Relaxed structures: SbVO4

One point defect at a time was put into SbVO4: O vacancy (next to 1 Sb and 2 V); V interstitial. The perfect cell has 24 atoms. Its lattice was held, and the atoms relaxed.

A neutral O vacancy (next to 1 Sb and 2 V) in SbVO4 (I-4m2), 24-atom cell, spin-polarized, relaxed in PBEsol (VASP):
23
Lattice="3.8951 3.8951 0 3.8951 -3.8951 0 -3.8951 0 -9.854" pbc="T T T"
Sb 0 0 -9.846
Sb 3.895 0 -9.846
O 0.411 -1.948 -9.235
O -0.411 1.948 -9.235
O 0 0 -7.675
O 3.895 0 -7.675
V 0.104 -1.948 -7.368
V -0.104 1.948 -7.368
O 1.948 1.948 -7.064
O 1.948 -1.948 -6.791
O 0.008 -1.948 -5.425
O -0.008 1.948 -5.425
Sb 1.948 1.948 -5.082
Sb 1.948 -1.948 -4.693
O 5.843 -0.092 -4.474
O 1.948 0.092 -4.474
O 1.948 1.948 -2.804
V 5.843 -0.158 -2.464
V 1.948 0.158 -2.464
O 0 0 -2.241
O 3.895 0 -2.241
O 1.948 -0.358 -0.674
O 5.843 0.358 -0.674
